Relaxed structures: Ti2PdSi2

One point defect at a time was put into Ti2PdSi2: Ti vacancy (site 1 of 2); Pd-on-Ti antisite (site 1 of 2); Si-on-Pd antisite. The perfect cell has 30 atoms. Its lattice was held, and the atoms relaxed.

A neutral Ti vacancy (site 1 of 2) in Ti2PdSi2 (C2/m), 30-atom cell, relaxed in r2SCAN:
29
Lattice="4.958 5.6993 -0.0095 -4.958 5.6993 0.0095 -4.2555 0 7.9777" pbc="T T T"
Si 0.998 5.699 0.56
Si 0.909 1.899 0.657
Si 0.909 9.499 0.657
Pd 2.263 3.8 1.09
Pd -2.795 5.699 1.104
Pd 2.263 7.599 1.09
Ti -0.64 3.831 1.495
Ti -0.64 7.567 1.495
Si -1.291 1.813 3.031
Si -1.291 9.586 3.031
Si -1.375 5.699 3.105
Ti -3.519 3.747 3.236
Ti 1.344 5.699 3.2
Ti -3.519 7.652 3.236
Ti -0.638 3.774 4.737
Ti -0.638 7.625 4.737
Ti -5.639 5.699 4.819
Si -2.889 1.871 4.882
Si -2.969 5.699 4.872
Si -2.889 9.528 4.882
Ti -3.615 3.798 6.497
Ti 1.314 5.699 6.531
Ti -3.615 7.601 6.497
Pd -1.521 5.699 6.797
Pd -6.511 3.802 6.906
Pd -6.511 7.597 6.906
Si -5.246 1.903 7.359
Si -5.231 5.699 7.412
Si -5.246 9.496 7.359

A neutral Ti vacancy (site 1 of 2) in Ti2PdSi2 (C2/m), 30-atom cell, relaxed in PBEsol:
29
Lattice="4.9191 5.6893 0.0013 -4.9191 5.6893 -0.0013 -4.2048 0 7.9191" pbc="T T T"
Si 0.997 5.689 0.568
Si 0.889 1.888 0.674
Si 0.889 9.49 0.674
Pd 2.241 3.784 1.09
Pd -2.772 5.689 1.097
Pd 2.241 7.594 1.09
Ti -0.641 3.829 1.479
Ti -0.641 7.549 1.479
Si -1.246 1.795 2.99
Si -1.246 9.583 2.99
Si -1.339 5.689 3.09
Ti -3.465 3.75 3.212
Ti 1.361 5.689 3.179
Ti -3.465 7.629 3.212
Ti -0.64 3.752 4.705
Ti -0.64 7.627 4.705
Si -2.865 1.867 4.841
Ti -5.606 5.689 4.782
Si -2.954 5.689 4.846
Si -2.865 9.511 4.841
Ti -3.564 3.782 6.458
Ti 1.326 5.689 6.491
Ti -3.564 7.596 6.458
Pd -1.493 5.689 6.745
Pd -6.447 3.798 6.853
Pd -6.447 7.581 6.853
Si -5.194 1.898 7.289
Si -5.171 5.689 7.345
Si -5.194 9.481 7.289

A neutral Pd-on-Ti antisite (site 1 of 2) in Ti2PdSi2 (C2/m), 30-atom cell, relaxed in r2SCAN:
30
Lattice="4.958 5.6993 -0.0095 -4.958 5.6993 0.0095 -4.2555 0 7.9777" pbc="T T T"
Si 0.98 5.699 0.523
Si 0.941 1.931 0.646
Si 0.941 9.468 0.646
Pd 2.283 3.822 1.089
Pd -2.76 5.699 1.082
Pd 2.283 7.577 1.089
Ti -0.627 3.872 1.482
Ti -0.627 7.527 1.482
Pd -5.475 5.699 1.738
Si -1.314 1.913 3.065
Si -1.378 5.699 3.115
Si -1.314 9.486 3.065
Ti -3.556 3.771 3.232
Ti 1.31 5.699 3.175
Ti -3.556 7.628 3.232
Ti -0.635 3.782 4.74
Ti -0.635 7.616 4.74
Ti -5.636 5.699 4.793
Si -2.905 1.855 4.862
Si -2.96 5.699 4.881
Si -2.905 9.544 4.862
Ti -3.64 3.779 6.472
Ti 1.3 5.699 6.519
Ti -3.64 7.62 6.472
Pd -1.525 5.699 6.795
Pd -6.527 3.793 6.892
Pd -6.527 7.605 6.892
Si -5.243 1.909 7.358
Si -5.244 5.699 7.368
Si -5.243 9.489 7.358

A neutral Pd-on-Ti antisite (site 1 of 2) in Ti2PdSi2 (C2/m), 30-atom cell, relaxed in PBEsol:
30
Lattice="4.9191 5.6893 0.0013 -4.9191 5.6893 -0.0013 -4.2048 0 7.9191" pbc="T T T"
Si 0.981 5.689 0.531
Si 0.93 1.925 0.66
Si 0.93 9.453 0.66
Pd 2.263 3.81 1.095
Pd -2.737 5.689 1.073
Pd 2.263 7.569 1.095
Ti -0.625 3.873 1.464
Ti -0.625 7.506 1.464
Pd -5.45 5.689 1.667
Si -1.274 1.913 3.036
Si -1.274 9.466 3.036
Si -1.345 5.689 3.099
Ti -3.505 3.776 3.207
Ti 1.334 5.689 3.155
Ti -3.505 7.603 3.207
Ti -0.636 3.774 4.714
Ti -5.604 5.689 4.746
Ti -0.636 7.605 4.714
Si -2.885 1.854 4.825
Si -2.885 9.524 4.825
Si -2.948 5.689 4.855
Ti -3.587 3.764 6.437
Ti -3.587 7.615 6.437
Ti 1.312 5.689 6.483
Pd -1.497 5.689 6.746
Pd -6.458 3.79 6.836
Pd -6.458 7.588 6.836
Si -5.189 1.905 7.293
Si -5.181 5.689 7.297
Si -5.189 9.474 7.293

A neutral Si-on-Pd antisite in Ti2PdSi2 (C2/m), 30-atom cell, relaxed in r2SCAN:
30
Lattice="4.958 5.6993 -0.0095 -4.958 5.6993 0.0095 -4.2555 0 7.9777" pbc="T T T"
Si 1.022 1.914 0.549
Si 0.939 5.699 0.544
Si 1.022 9.485 0.549
Pd 2.232 3.816 1.115
Pd 2.232 7.583 1.115
Si -2.757 5.699 1.423
Ti -0.727 3.896 1.458
Ti -5.438 5.699 1.462
Ti -0.727 7.502 1.458
Si -1.301 1.894 3.071
Si -1.301 9.505 3.071
Ti -3.549 3.868 3.174
Si -1.25 5.699 3.243
Ti 1.357 5.699 3.186
Ti -3.549 7.531 3.174
Si -2.917 1.914 4.833
Ti -0.615 3.765 4.764
Ti -5.656 5.699 4.782
Ti -0.615 7.633 4.764
Si -2.917 9.485 4.833
Si -2.955 5.699 4.913
Ti -3.667 3.789 6.502
Ti 1.359 5.699 6.487
Ti -3.667 7.609 6.502
Pd -6.505 3.762 6.807
Pd -6.505 7.637 6.807
Pd -1.546 5.699 6.861
Si -5.238 1.887 7.401
Si -5.351 5.699 7.415
Si -5.238 9.512 7.401

A neutral Si-on-Pd antisite in Ti2PdSi2 (C2/m), 30-atom cell, relaxed in PBEsol:
30
Lattice="4.9191 5.6893 0.0013 -4.9191 5.6893 -0.0013 -4.2048 0 7.9191" pbc="T T T"
Si 1.011 1.911 0.56
Si 0.935 5.689 0.551
Si 1.011 9.468 0.56
Pd 2.216 3.809 1.115
Pd 2.216 7.569 1.115
Ti -0.723 3.889 1.441
Ti -5.411 5.689 1.435
Si -2.738 5.689 1.422
Ti -0.723 7.489 1.441
Si -1.27 1.893 3.046
Si -1.27 9.486 3.046
Ti -3.509 3.849 3.152
Si -1.203 5.689 3.219
Ti 1.385 5.689 3.165
Ti -3.509 7.53 3.152
Ti -0.621 3.758 4.734
Ti -5.614 5.689 4.738
Ti -0.621 7.621 4.734
Si -2.899 1.907 4.8
Si -2.899 9.471 4.8
Si -2.933 5.689 4.87
Ti -3.614 3.784 6.457
Ti 1.371 5.689 6.458
Ti -3.614 7.595 6.457
Pd -6.437 3.756 6.75
Pd -1.517 5.689 6.809
Pd -6.437 7.623 6.75
Si -5.181 1.885 7.332
Si -5.296 5.689 7.348
Si -5.181 9.494 7.332
